Cubic V12Ga2NiPd from first principles

This crystal was modelled from V3Ni (Pm-3n) by making a 1 + 1 superlattice of Ni and Ga (001) planes, then replacing 50% of the Ni by Pd in an ordered pattern.

The geometry is from r2SCAN (VASP, 500 eV cutoff) under symmetry constraints. Values from PBEsol (VASP) and the machine-learned potential MACE-MPA-0 follow a separate relaxation.

Computing times, on virtual CPUs of a shared AMD EPYC server
Method | k-points | One run
r2SCAN (VASP) | 7×7×7 | not given
PBEsol (VASP) | 7×7×7 | not given
v2-sregTM (VASP) | 7×7×7 | not given
MACE-MPA-0 | n/a | under 1 s on 1 CPU
PBEsol+DMFT (w2dynamics) | 6×6×6 | 21 min on 8 CPUs
One run is the wall time to compute the 16-atom cell from scratch, at fixed geometry with those k-points, plus any analysis of its bands, orbitals and charges, which differs between methods. DMFT's k-points and times are for primitive cells, which can have fewer atoms, and one run covers its bands and all the iterations of its loop.

r2SCAN tends to overstate a metal's moments. The spins were started parallel, and another order may lie lower.

Property | r2SCAN | PBEsol | MACE-MPA-0
Formation energy (eV/atom) | −0.196 | −0.188 | −0.166
Spin moment per atom (μB) | 0.32 | 0.11 | n/a
Volume per atom (Å³) | 13.29 | 12.99 | 13.39
Bulk modulus (GPa) | n/a | n/a | 130

It has no band gap in r2SCAN, and the states at the Fermi level are mainly V d. Dynamical mean-field theory (PBEsol+DMFT in w2dynamics; U = 8.5 eV and J = 0.93 eV on Ni d; U = 5.1 eV and J = 0.7 eV on Pd d; U = 4.9 eV and J = 0.64 eV on V d) describes the paramagnet at 600 K. Such results depend on U and J. The paramagnet is a Fermi liquid. It has a mass enhancement of 1.4 and no large unscreened d moment.

At 0 K, MACE-MPA-0 finds no imaginary vibration at the zone centre. Its r2SCAN energy of mixing from V6GaNi and V6GaPd in the Pm-3 structure is −8 meV/atom.

The crystal is cubic (Fm-3). Its primitive cell in POSCAR format:
V12Ga2NiPd
1.0
4.7373 0 4.7373
0 4.7373 4.7373
-4.7373 0 4.7373
V Ga Pd Ni
12 2 1 1
Direct
0.6287 0.9886 0.8827
0.1173 0.0114 0.3713
0.3827 0.9886 0.1287
0.8713 0.0114 0.6173
0.1173 0.254 0.6173
0.6287 0.254 0.1287
0.8713 0.746 0.3713
0.3827 0.746 0.8827
0.1173 0.5 0.1287
0.6287 0.5 0.6173
0.8713 0.5 0.8827
0.3827 0.5 0.3713
0 0 0
0.5 0 0.5
0.25 0.5 0.75
0.75 0.5 0.25